Computed properties of Na2FeSnS4 (Fmm2)

This crystal was derived from Ag2FeSnS4 (I-42m) by replacing Ag by Na.

Method
PBEsol: plane-wave DFT (VASP), gave the structure
HSE06: hybrid DFT (VASP), at the PBEsol geometry
PET-OMat-S: machine-learned potential, relaxed for itself
rSCAN: meta-GGA DFT (VASP), at the PBEsol geometry

Computing times, on virtual CPUs of a shared Intel Xeon server
Method | k-points | One run
PBEsol (VASP) | 4×4×3 | 3 min on 8 CPUs
rSCAN (VASP) | 4×4×3 | 18 min on 8 CPUs
HSE06 (VASP) | 2×2×2 | 9.8 min on 16 CPUs
PET-OMat-S | n/a | under 1 s on 1 CPU
One run is the wall time to compute the 16-atom cell from scratch, at fixed geometry with those k-points, plus any analysis of its bands, orbitals and charges, which differs between methods.

To within 0.02 Å, the relaxed crystal has the higher symmetry I-42m. In a test of crystals so near a higher symmetry, about one in twenty had stopped over 1 meV per atom short of its minimum. The formation energy's elemental references include the S8 molecule. Bulk Na2FeSnS4 was computed with one antiparallel order, which can lower its symmetry. At its relaxed geometry under PBEsol, the parallel order ends within 15 meV per magnetic atom, so the true order is left open.

Structure
data_Na2FeSnS4
_symmetry_space_group_name_H-M 'Fmm2'
_symmetry_Int_Tables_number 42
_cell_length_a 7.733
_cell_length_b 7.734
_cell_length_c 13.047
_cell_angle_alpha 90
_cell_angle_beta 90
_cell_angle_gamma 90
loop_
_atom_site_label
_atom_site_fract_x
_atom_site_fract_y
_atom_site_fract_z
S1 0 0.2644 0.3967
S2 0.2354 0 0.1033
Fe1 0 0 0.9999
Na1 0.25 0.25 0.25
Sn1 0 0 0.5001

Na has 4 S at 2.72 Å; Fe has 4 S at 2.27 Å; Sn has 4 S at 2.45 Å.

Properties
Band gap (eV): PBEsol gives 0.05, HSE06 gives 2.08, rSCAN gives 0.41
Formation energy (eV/atom): PBEsol gives −0.636, PET-OMat-S gives −0.661
Volume per atom (Å³): PBEsol gives 24.38, PET-OMat-S gives 25.34
Bulk modulus (GPa): PET-OMat-S gives 37

Stability
At 0 K, PET-OMat-S finds no imaginary vibration at the zone centre.